Relaxed structures: ScPt3Ga3

Films of ScPt3Ga3 were cut with (0001) or (10-11) faces. Each has the bulk's composition, and bare surfaces. Indices refer to the conventional cell of the ordered crystal (R-3). The in-plane lattice was held at the bulk's, and all atoms relaxed.

ScPt3Ga3 (R-3), relaxed in PBEsol:
{"group": "R-3", "cell": {"a": 6.716, "c": 17.481}, "sites": [["Ga", "18f", 0.0259, 0.6103, 0.3791], ["Pt", "18f", 0.0112, 0.7576, 0.5663], ["Sc", "6c", 0, 0, 0.1601]]}

ScPt3Ga3 (R-3), relaxed in r2SCAN+rVV10:
{"group": "R-3", "cell": {"a": 6.726, "c": 17.532}, "sites": [["Ga", "18f", 0.0237, 0.6105, 0.379], ["Pt", "18f", 0.0106, 0.7563, 0.5672], ["Sc", "6c", 0, 0, 0.1607]]}

The (0001) surface of ScPt3Ga3 (R-3), 11.7 Å film, relaxed in r2SCAN:
28
Lattice="6.7518 0 0 -3.3759 5.8472 0 0 0 24.4246" pbc="T T F"
Sc 3.376 1.949 6.763
Pt -0.986 2.615 7.67
Pt 1.604 3.686 7.67
Pt -0.618 5.393 7.67
Ga 5.101 0.263 8.303
Ga 1.053 1.298 8.303
Ga 3.973 4.286 8.303
Ga -1.358 2.395 10.128
Ga 1.981 3.474 10.128
Ga -0.623 5.826 10.128
Pt 5.091 0.023 10.977
Pt 0.85 1.427 10.977
Pt 4.187 4.398 10.977
Sc 3.376 1.949 12.191
Sc 0 3.898 12.234
Pt -0.811 1.449 13.448
Pt 2.526 4.421 13.448
Pt -1.715 5.825 13.448
Ga 3.999 0.021 14.296
Ga 1.395 2.374 14.296
Ga 4.734 3.452 14.296
Ga -0.597 1.561 16.122
Ga 2.323 4.549 16.122
Ga -1.725 5.584 16.122
Pt 3.994 0.454 16.754
Pt 1.772 2.161 16.754
Pt 4.362 3.232 16.754
Sc 0 3.898 17.662

The (0001) surface of ScPt3Ga3 (R-3), 11.7 Å film, relaxed in PBEsol:
28
Lattice="6.7163 0 0 -3.3581 5.8164 0 0 0 24.4246" pbc="T T F"
Sc 3.358 1.939 6.8
Pt -0.977 2.61 7.689
Pt 1.586 3.666 7.689
Pt -0.609 5.357 7.689
Ga 5.079 0.266 8.345
Ga 1.049 1.285 8.345
Ga 3.946 4.266 8.345
Ga -1.35 2.393 10.144
Ga 1.961 3.451 10.144
Ga -0.611 5.789 10.144
Pt 5.074 0.022 11.012
Pt 0.84 1.411 11.012
Pt 4.16 4.383 11.012
Sc 3.358 1.939 12.186
Sc 0 3.878 12.239
Pt -0.802 1.434 13.413
Pt 2.518 4.405 13.413
Pt -1.716 5.794 13.413
Ga 3.969 0.027 14.28
Ga 1.397 2.366 14.28
Ga 4.708 3.424 14.28
Ga -0.588 1.551 16.08
Ga 2.309 4.532 16.08
Ga -1.721 5.55 16.08
Pt 3.967 0.459 16.736
Pt 1.772 2.151 16.736
Pt 4.335 3.206 16.736
Sc 0 3.878 17.625

The (0001) surface of ScPt3Ga3 (R-3), 11.7 Å film, relaxed in r2SCAN+rVV10:
28
Lattice="6.7264 0 0 -3.3632 5.8252 0 0 0 24.4246" pbc="T T F"
Sc 3.363 1.942 6.767
Pt -0.98 2.607 7.683
Pt 1.595 3.673 7.683
Pt -0.616 5.37 7.683
Ga 5.082 0.265 8.325
Ga 1.052 1.291 8.325
Ga 3.956 4.269 8.325
Ga -1.354 2.388 10.134
Ga 1.972 3.458 10.134
Ga -0.618 5.804 10.134
Pt 5.075 0.022 10.989
Pt 0.845 1.419 10.989
Pt 4.17 4.384 10.989
Sc 3.363 1.942 12.192
Sc 0 3.883 12.233
Pt -0.807 1.441 13.435
Pt 2.518 4.406 13.435
Pt -1.712 5.803 13.435
Ga 3.981 0.021 14.291
Ga 1.391 2.367 14.291
Ga 4.717 3.437 14.291
Ga -0.593 1.556 16.099
Ga 2.312 4.534 16.099
Ga -1.719 5.56 16.099
Pt 3.979 0.455 16.742
Pt 1.768 2.152 16.742
Pt 4.343 3.218 16.742
Sc 0 3.883 17.658

The (10-11) surface of ScPt3Ga3 (R-3), 11.0 Å film, relaxed in r2SCAN:
28
Lattice="7.0445 0.0045 0 -3.2394 5.924 0 0 0 23.1828" pbc="T T F"
Ga 4.012 1.453 6.596
Pt 2.053 3.039 6.713
Pt -0.725 2.598 7.19
Ga 4.263 4.066 7.411
Pt 0.447 5.131 7.8
Sc 1.457 0.822 7.935
Ga 5.648 0.616 8.56
Ga 1.97 3.569 9.123
Sc -0.924 3.374 9.686
Pt 3.917 4.976 9.855
Ga 3.395 0.196 10.121
Pt 1.299 1.607 10.536
Pt 5.56 1.1 11.142
Ga 3.605 2.719 11.073
Pt -1.196 5.134 12.041
Ga 0.759 3.515 12.109
Pt 3.064 4.627 12.647
Ga 4.208 0.114 13.062
Pt 0.446 1.258 13.328
Sc 5.287 2.86 13.497
Ga 2.394 2.665 14.059
Ga -1.284 5.617 14.623
Sc 2.907 5.412 15.247
Pt 3.917 1.103 15.383
Ga 0.101 2.168 15.772
Pt -1.956 3.632 15.993
Pt 2.31 3.195 16.469
Ga 0.352 4.781 16.587

The (10-11) surface of ScPt3Ga3 (R-3), 11.0 Å film, relaxed in PBEsol:
28
Lattice="6.9993 0 0 -3.2223 5.8928 0 0 0 23.1828" pbc="T T F"
Ga 3.983 1.45 6.619
Pt 2.033 3.038 6.74
Pt -0.701 2.582 7.202
Ga 4.243 4.045 7.455
Pt 0.414 5.084 7.792
Sc 1.449 0.837 7.963
Ga 5.611 0.592 8.561
Ga 1.952 3.566 9.16
Sc -0.92 3.339 9.692
Pt 3.91 4.957 9.882
Ga 3.381 0.172 10.12
Pt 1.281 1.586 10.548
Pt 5.544 1.085 11.148
Ga 3.585 2.683 11.089
Pt -1.212 5.111 12.035
Ga 0.747 3.513 12.094
Pt 3.051 4.611 12.635
Ga 4.173 0.131 13.062
Pt 0.422 1.239 13.3
Sc 5.252 2.857 13.49
Ga 2.38 2.63 14.023
Ga -1.279 5.604 14.622
Sc 2.883 5.359 15.219
Pt 3.918 1.113 15.391
Ga 0.089 2.151 15.728
Pt -1.966 3.614 15.98
Pt 2.298 3.158 16.443
Ga 0.348 4.747 16.564

The (10-11) surface of ScPt3Ga3 (R-3), 11.0 Å film, relaxed in r2SCAN+rVV10:
28
Lattice="7.0167 0.0038 0 -3.2272 5.9016 0 0 0 23.1828" pbc="T T F"
Ga 3.998 1.447 6.605
Pt 2.045 3.034 6.724
Pt -0.719 2.586 7.198
Ga 4.246 4.053 7.426
Pt 0.439 5.106 7.806
Sc 1.449 0.821 7.942
Ga 5.622 0.611 8.569
Ga 1.963 3.556 9.134
Sc -0.92 3.358 9.694
Pt 3.905 4.96 9.866
Ga 3.384 0.192 10.122
Pt 1.289 1.597 10.541
Pt 5.541 1.094 11.147
Ga 3.587 2.703 11.077
Pt -1.196 5.116 12.036
Ga 0.759 3.506 12.105
Pt 3.056 4.612 12.642
Ga 4.189 0.116 13.061
Pt 0.441 1.249 13.317
Sc 5.265 2.851 13.489
Ga 2.382 2.654 14.049
Ga -1.276 5.598 14.614
Sc 2.897 5.389 15.241
Pt 3.907 1.104 15.377
Ga 0.099 2.157 15.756
Pt -1.952 3.62 15.984
Pt 2.301 3.175 16.459
Ga 0.347 4.763 16.577
